Relaxed structures: MnRuP2

Films of MnRuP2 with (100) faces were cut to different thicknesses. Each has the bulk's composition, and bare surfaces. Indices refer to the conventional cell of the ordered crystal (Pmn21). The in-plane lattice was held at the bulk's, and all atoms relaxed.

The (100) surface of MnRuP2 (Pmn21), 4.4 Å film, relaxed in PBEsol (Quantum ESPRESSO) (doubtful):
12
Lattice="5.4469 0 0 0 6.0106 0 0 0 15.9508" pbc="T T F"
P 3.061 5.794 6.43
P 0.304 3.321 6.505
Ru 1.31 1.226 6.652
Mn 4.08 1.741 6.951
P 5.204 0.165 7.975
P 2.271 2.77 7.975
Ru 4.098 4.193 7.975
Mn 1.424 4.77 7.975
Mn 4.08 1.741 9
Ru 1.31 1.226 9.298
P 0.304 3.321 9.446
P 3.061 5.794 9.521

The (100) surface of MnRuP2 (Pmn21), 5.9 Å film, relaxed in PBEsol (Quantum ESPRESSO) (doubtful):
16
Lattice="5.4469 0 0 0 6.0106 0 0 0 17.4261" pbc="T T F"
P 3.119 5.799 6.438
P 0.342 3.288 6.49
Ru 1.342 1.214 6.682
Mn 4.086 1.757 6.761
P 2.409 2.701 7.935
P 5.111 0.315 7.956
Ru 4.136 4.189 7.976
Mn 1.412 4.779 7.998
Ru 1.311 1.183 9.45
Mn 4.035 1.773 9.428
P 0.336 3.32 9.47
P 3.037 5.706 9.492
Ru 4.105 4.22 10.744
Mn 1.361 4.763 10.665
P 5.105 0.283 10.936
P 2.328 2.794 10.988

The (100) surface of MnRuP2 (Pmn21), 7.4 Å film, relaxed in PBEsol (Quantum ESPRESSO) (doubtful):
20
Lattice="5.4469 0 0 0 6.0106 0 0 0 18.9015" pbc="T T F"
P 3.1 5.803 6.43
P 0.327 3.285 6.465
Ru 1.316 1.204 6.692
Mn 4.062 1.772 6.755
P 2.391 2.7 7.931
Ru 4.127 4.196 7.949
P 5.076 0.326 7.953
Mn 1.404 4.765 7.989
Ru 1.312 1.185 9.451
Mn 4.037 1.787 9.451
P 0.34 3.393 9.451
P 3.001 5.638 9.451
P 5.076 0.326 10.949
Mn 1.404 4.765 10.912
P 2.391 2.7 10.97
Ru 4.127 4.196 10.953
Mn 4.062 1.772 12.146
Ru 1.316 1.204 12.209
P 0.327 3.285 12.437
P 3.1 5.803 12.471

The (100) surface of MnRuP2 (Pmn21), 8.9 Å film, relaxed in PBEsol (Quantum ESPRESSO) (doubtful):
24
Lattice="5.4469 0 0 0 6.0106 0 0 0 20.3769" pbc="T T F"
P 3.122 5.804 6.427
P 0.342 3.28 6.485
Ru 1.34 1.199 6.703
Mn 4.083 1.772 6.757
P 5.093 0.317 7.945
P 2.413 2.706 7.912
Ru 4.141 4.198 7.994
Mn 1.414 4.763 7.996
P 0.375 3.388 9.445
P 3.013 5.662 9.445
Ru 1.312 1.191 9.458
Mn 4.038 1.783 9.459
P 5.072 0.382 10.931
P 2.434 2.657 10.932
Ru 4.135 4.196 10.919
Mn 1.409 4.789 10.918
Ru 1.306 1.193 12.383
Mn 4.033 1.758 12.381
P 0.354 3.322 12.432
P 3.033 5.711 12.465
Mn 1.364 4.777 13.62
Ru 4.107 4.204 13.674
P 5.105 0.274 13.892
P 2.325 2.799 13.95
